Relaxed structures: Hg2TeS

A uniaxial stress strained Hg2TeS along [100]. Positive strain is tensile. Indices refer to the conventional cell of the ordered crystal (P1). The atoms and the rest of the lattice relaxed, so that the only stress is the imposed one.

Hg2TeS (P1), +1.2% uniaxial strain along [100], relaxed in PBEsol (VASP):
12
Lattice="4.448 0.0019 0.0012 -0.0039 7.4621 0.0276 -2.2116 -3.4772 9.7312" pbc="T T T"
Hg 2.887 2.431 0.19
Te 3.347 5.542 1.545
S 1.139 1.817 1.75
Hg 0.831 3.794 3.2
Hg 2.834 -0.008 3.365
S 1.18 5.663 4.786
Te 3.243 2.19 4.877
Hg 2.85 5.066 6.446
Hg 0.733 1.509 6.628
S 0.003 4.063 7.991
Te 2.408 0.079 8.192
Hg -1.395 2.971 9.632

Hg2TeS (P1), +2.4% uniaxial strain along [100], relaxed in PBEsol (VASP):
12
Lattice="4.5007 0.0012 0.0001 -0.0052 7.4394 0.0509 -2.2397 -3.4357 9.6955" pbc="T T T"
Hg 2.907 2.431 0.196
Te 3.397 5.531 1.559
S 1.168 1.815 1.759
Hg 0.844 3.792 3.205
Hg 2.871 0.003 3.353
S 1.205 5.663 4.785
Te 3.293 2.198 4.869
Hg 2.869 5.061 6.444
Hg 0.737 1.516 6.609
S -0.015 4.08 7.981
Te 2.42 0.1 8.173
Hg -1.417 3 9.623

Hg2TeS (P1), +3.6% uniaxial strain along [100], relaxed in PBEsol (VASP):
12
Lattice="4.5534 0.0002 -0.0016 -0.007 7.4128 0.0755 -2.2688 -3.3906 9.6645" pbc="T T T"
Hg 2.924 2.431 0.202
Te 3.448 5.517 1.574
S 1.194 1.813 1.77
Hg 0.855 3.791 3.212
Hg 2.908 0.016 3.34
S 1.23 5.662 4.789
Te 3.343 2.206 4.862
Hg 2.888 5.054 6.446
Hg 0.739 1.518 6.59
S -0.032 4.096 7.977
Te 2.429 0.123 8.16
Hg -1.442 3.026 9.618

Hg2TeS (P1), +3.6% uniaxial strain along [100], other dimensions held, relaxed in PBEsol (VASP):
12
Lattice="4.5535 0.0038 0.0023 -0.001 7.4833 0.0054 -2.2631 -3.5171 9.7656" pbc="T T T"
Hg 2.899 2.479 0.163
Te 3.461 5.566 1.524
S 1.197 1.844 1.753
Hg 0.911 3.8 3.206
Hg 2.965 -0.019 3.372
S 1.253 5.657 4.779
Te 3.35 2.171 4.894
Hg 2.873 5.023 6.467
Hg 0.743 1.445 6.609
S -0.057 4.058 8.003
Te 2.402 0.05 8.216
Hg -1.432 2.977 9.666
